Relaxed structures: AlCu

In AlCu, one Al atom in 15 (next to 5 Al and 6 Cu) was replaced by Ga, Cd or Hg. All runs used one cell of 30 atoms, in which the atoms and the lattice relaxed.

AlCu (C2/m), relaxed in HSE06:
{"group": "C2/m", "cell": {"a": 12.053, "b": 4.092, "c": 6.892, "beta": 124.72}, "sites": [["Al", "2d", 0, 0.5, 0.5], ["Al", "4i", 0.1212, 0.5, 0.2376], ["Al", "4i", 0.1562, 0, 0.8519], ["Cu", "2a", 0, 0, 0], ["Cu", "4i", 0.1088, 0, 0.4465], ["Cu", "4i", 0.2418, 0.5, 0.7228]]}

Ga substituting for Al (next to 5 Al and 6 Cu) in AlCu (C2/m), 1 in 15, relaxed in r2SCAN:
30
Lattice="-3.9283 0 5.6136 5.9927 -6.1016 0.0061 5.9927 6.1016 0.0061" pbc="T T T"
Cu 5.991 -2.034 0.006
Al 9.531 0.007 0.843
Al 3.539 2.027 0.837
Al 3.544 -2.034 0.852
Al 6.501 -4.071 1.365
Al 6.501 0.004 1.365
Al 6.515 4.068 1.356
Cu 7.993 -2.034 1.56
Cu 2.007 0.001 1.552
Cu 8 2.032 1.558
Cu 5.55 -2.034 2.51
Cu -0.454 -0.002 2.501
Cu 5.539 2.036 2.507
Al 4.026 -4.063 2.824
Al 4.026 -0.005 2.824
Al 4.032 4.068 2.805
Cu 2.501 -2.034 3.115
Cu 8.51 0 3.115
Cu 2.517 2.034 3.109
Cu 0.056 -2.034 4.071
Cu 6.063 0.009 4.066
Cu 0.07 2.025 4.06
Al 1.536 -4.068 4.271
Al 1.536 0 4.271
Al 1.559 4.068 4.266
Ga 4.535 -2.034 4.791
Al -1.475 -0.01 4.775
Al 4.518 2.043 4.781
Cu 2.063 2.035 5.619
Cu 2.063 6.1 5.619

Ga substituting for Al (next to 5 Al and 6 Cu) in AlCu (C2/m), 1 in 15, relaxed in PBEsol:
30
Lattice="-3.915 0 5.5959 5.9803 -6.0921 0.0117 5.9803 6.0921 0.0117" pbc="T T T"
Cu 5.979 2.032 0.011
Cu 5.979 6.09 0.011
Al 3.546 -2.031 0.849
Al 9.519 0.006 0.844
Al 3.539 2.025 0.833
Al 6.494 -4.065 1.359
Al 6.494 0.003 1.359
Al 6.509 4.061 1.351
Cu 7.974 -2.031 1.572
Cu 2.001 0.002 1.56
Cu 7.981 2.029 1.572
Cu 5.545 -2.031 2.513
Cu -0.446 -0.002 2.498
Cu 5.534 2.033 2.51
Al 4.02 -4.057 2.822
Al 4.02 -0.005 2.822
Al 4.026 4.061 2.801
Cu 2.495 -2.031 3.105
Cu 8.491 -0.001 3.112
Cu 2.51 2.031 3.101
Cu 0.077 2.021 4.04
Cu 0.063 -2.031 4.051
Cu 6.058 0.01 4.052
Al 1.533 -4.061 4.27
Al 1.533 0 4.27
Al 1.551 4.061 4.267
Ga 4.521 -2.031 4.787
Al -1.475 -0.01 4.766
Al 4.505 2.041 4.778
Cu 2.066 -2.031 5.606

Ga substituting for Al (next to 5 Al and 6 Cu) in AlCu (C2/m), 1 in 15, relaxed in HSE06:
30
Lattice="-3.949 0 5.6523 6.0333 -6.1418 0.0125 6.0333 6.1418 0.0125" pbc="T T T"
Cu 6.032 2.049 0.012
Cu 6.032 6.141 0.012
Al 3.562 2.04 0.838
Al 3.568 -2.047 0.853
Al 9.595 0.007 0.85
Al 6.544 -4.098 1.368
Al 6.544 0.004 1.368
Al 6.559 4.095 1.359
Cu 8.045 -2.047 1.593
Cu 2.02 0.002 1.574
Cu 8.054 2.045 1.587
Cu 5.587 -2.047 2.536
Cu -0.457 -0.002 2.525
Cu 5.576 2.05 2.538
Al 4.056 -4.089 2.85
Al 4.056 -0.005 2.85
Al 4.063 4.095 2.83
Cu 2.523 -2.047 3.135
Cu 8.574 0 3.144
Cu 2.541 2.047 3.132
Cu 0.063 -2.047 4.094
Cu 6.11 0.009 4.094
Cu 0.077 2.038 4.082
Al 1.554 -4.095 4.319
Al 1.554 0 4.319
Al 1.574 4.095 4.316
Ga 4.572 -2.047 4.842
Al -1.479 -0.01 4.819
Al 4.555 2.057 4.832
Cu 2.085 -2.047 5.663

Cd substituting for Al (next to 5 Al and 6 Cu) in AlCu (C2/m), 1 in 15, relaxed in r2SCAN:
30
Lattice="-3.9539 0 5.6588 6.0175 -6.1109 -0.0037 6.0175 6.1109 -0.0037" pbc="T T T"
Cu 5.94 -2.037 0.026
Al 9.586 0.038 0.849
Al 3.531 -2.037 0.851
Al 3.568 1.999 0.852
Al 6.529 4.074 1.327
Al 6.537 -4.075 1.356
Al 6.537 0.001 1.356
Cu 2.016 0.006 1.547
Cu 8.033 2.031 1.543
Cu 7.978 -2.037 1.691
Cu 5.569 -2.037 2.485
Cu -0.438 -0.011 2.513
Cu 5.579 2.048 2.509
Al 4.048 -4.068 2.821
Al 4.048 -0.006 2.821
Al 4.048 4.074 2.809
Cu 2.427 -2.037 3.084
Cu 8.547 0.017 3.138
Cu 2.529 2.02 3.142
Cu 0.03 -2.037 4.105
Cu 6.114 0.052 4.064
Cu 0.097 1.985 4.067
Al 1.562 -4.058 4.299
Al 1.562 -0.016 4.299
Al 1.554 4.074 4.292
Al -1.483 0.005 4.799
Al 4.535 2.032 4.796
Cd 4.524 -2.037 4.857
Cu 2.067 -6.106 5.651
Cu 2.067 2.032 5.651

Cd substituting for Al (next to 5 Al and 6 Cu) in AlCu (C2/m), 1 in 15, relaxed in PBEsol:
30
Lattice="-3.9402 0 5.6373 6.0058 -6.0981 0.0026 6.0058 6.0981 0.0026" pbc="T T T"
Cu 5.933 -2.033 0.029
Al 3.534 -2.033 0.847
Al 9.573 0.032 0.847
Al 3.567 2.001 0.845
Al 6.524 4.065 1.325
Al 6.532 -4.066 1.35
Al 6.532 0.001 1.35
Cu 2.011 0.006 1.555
Cu 8.017 2.027 1.558
Cu 7.963 -2.033 1.699
Cu 5.567 -2.033 2.485
Cu -0.435 -0.009 2.507
Cu 5.571 2.042 2.51
Al 4.042 -4.055 2.823
Al 4.042 -0.01 2.823
Al 4.042 4.065 2.805
Cu 2.426 -2.033 3.078
Cu 8.53 0.017 3.133
Cu 2.524 2.016 3.131
Cu 6.109 0.05 4.048
Cu 0.103 1.983 4.046
Cu 0.038 -2.033 4.082
Al 1.554 -4.05 4.295
Al 1.554 -0.015 4.295
Al 1.544 4.065 4.29
Cd 4.518 -2.033 4.847
Al -1.483 0.002 4.789
Al 4.523 2.03 4.791
Cu 2.071 -6.093 5.636
Cu 2.071 2.027 5.636

Cd substituting for Al (next to 5 Al and 6 Cu) in AlCu (C2/m), 1 in 15, relaxed in HSE06:
30
Lattice="-3.9688 0 5.7014 6.0524 -6.1549 0.0048 6.0524 6.1549 0.0048" pbc="T T T"
Cu 5.973 -2.052 0.035
Al 3.546 -2.052 0.852
Al 9.642 0.045 0.861
Al 3.589 2.006 0.856
Al 6.57 4.103 1.332
Al 6.572 -4.103 1.363
Al 6.572 0 1.363
Cu 2.027 0.007 1.572
Cu 8.079 2.045 1.577
Cu 8.021 -2.052 1.729
Cu 5.593 -2.052 2.516
Cu -0.441 -0.011 2.539
Cu 5.611 2.063 2.544
Al 4.077 4.103 2.83
Al 4.075 -4.097 2.852
Al 4.075 -0.006 2.852
Cu 2.453 -2.052 3.11
Cu 8.607 0.018 3.173
Cu 2.555 2.033 3.168
Cu 0.035 -2.052 4.132
Cu 6.158 0.049 4.098
Cu 0.105 2.003 4.093
Al 1.579 4.103 4.343
Al 1.579 -4.088 4.353
Al 1.579 -0.016 4.353
Al -1.483 0.005 4.848
Cd 4.562 -2.052 4.916
Al 4.569 2.046 4.853
Cu 2.088 -6.149 5.702
Cu 2.088 2.046 5.702

Hg substituting for Al (next to 5 Al and 6 Cu) in AlCu (C2/m), 1 in 15, relaxed in r2SCAN:
30
Lattice="-3.9631 0 5.6596 6.0249 -6.1146 -0.0085 6.0249 6.1146 -0.0085" pbc="T T T"
Cu 5.957 -2.038 0.014
Al 9.591 0.037 0.83
Al 3.566 2.001 0.838
Al 3.54 -2.038 0.852
Al 6.535 4.076 1.323
Al 6.53 -4.084 1.359
Al 6.53 0.008 1.359
Cu 2.018 0.008 1.545
Cu 8.043 2.03 1.537
Cu 7.975 -2.038 1.698
Cu 5.576 -2.038 2.464
Cu -0.454 -0.014 2.508
Cu 5.571 2.052 2.5
Al 4.046 -4.061 2.835
Al 4.046 -0.015 2.835
Al 4.052 4.076 2.805
Cu 2.417 -2.038 3.078
Cu 8.563 0.019 3.125
Cu 2.538 2.019 3.134
Cu 6.133 0.066 4.045
Cu 0.027 -2.038 4.105
Cu 0.108 1.973 4.054
Al 1.552 -4.06 4.295
Al 1.552 -0.016 4.295
Al 1.565 4.076 4.289
Al -1.487 -0.006 4.801
Al 4.538 2.044 4.792
Hg 4.564 -2.038 4.863
Cu 2.065 -6.11 5.646
Cu 2.065 2.033 5.646

Hg substituting for Al (next to 5 Al and 6 Cu) in AlCu (C2/m), 1 in 15, relaxed in PBEsol:
30
Lattice="-3.9492 0 5.6383 6.0131 -6.1016 -0.0018 6.0131 6.1016 -0.0018" pbc="T T T"
Cu 5.947 -2.034 0.02
Al 3.544 -2.034 0.848
Al 9.579 0.033 0.83
Al 3.566 2 0.832
Al 6.531 4.068 1.32
Al 6.527 -4.075 1.352
Al 6.526 0.007 1.352
Cu 2.014 0.008 1.553
Cu 8.027 2.026 1.552
Cu 7.961 -2.034 1.708
Cu 5.574 -2.034 2.466
Cu -0.448 -0.012 2.503
Cu 5.565 2.045 2.501
Al 4.04 -4.049 2.837
Al 4.04 -0.019 2.837
Al 4.047 4.068 2.799
Cu 2.416 -2.034 3.071
Cu 8.546 0.019 3.122
Cu 2.533 2.015 3.124
Cu 6.127 0.062 4.031
Cu 0.114 1.971 4.033
Cu 0.035 -2.034 4.082
Al 1.546 -4.052 4.292
Al 1.546 -0.016 4.292
Al 1.552 4.068 4.288
Al -1.487 -0.009 4.789
Al 4.526 2.043 4.788
Hg 4.551 -2.034 4.854
Cu 2.068 -6.096 5.632
Cu 2.068 2.029 5.632

Hg substituting for Al (next to 5 Al and 6 Cu) in AlCu (C2/m), 1 in 15, relaxed in HSE06:
30
Lattice="-3.9759 0 5.6997 6.0581 -6.1578 0.0011 6.0581 6.1578 0.0011" pbc="T T T"
Cu 5.994 -2.053 0.022
Al 9.641 0.042 0.84
Al 3.583 2.011 0.839
Al 3.558 -2.053 0.854
Al 6.576 4.105 1.329
Al 6.561 -4.111 1.366
Al 6.561 0.006 1.366
Cu 2.029 0.01 1.571
Cu 8.087 2.043 1.572
Cu 8.017 -2.053 1.734
Cu 5.598 -2.053 2.493
Cu -0.459 -0.013 2.534
Cu 5.599 2.066 2.535
Al 4.081 4.105 2.824
Al 4.071 -4.088 2.871
Al 4.071 -0.017 2.871
Cu 2.445 -2.053 3.106
Cu 8.623 0.02 3.16
Cu 2.565 2.033 3.159
Cu 0.034 -2.053 4.131
Cu 6.175 0.06 4.078
Cu 0.117 1.993 4.077
Al 1.568 -4.09 4.35
Al 1.568 -0.015 4.35
Al 1.589 4.105 4.339
Al -1.485 -0.009 4.848
Al 4.573 2.061 4.849
Hg 4.605 -2.053 4.92
Cu 2.085 -6.153 5.696
Cu 2.085 2.048 5.696
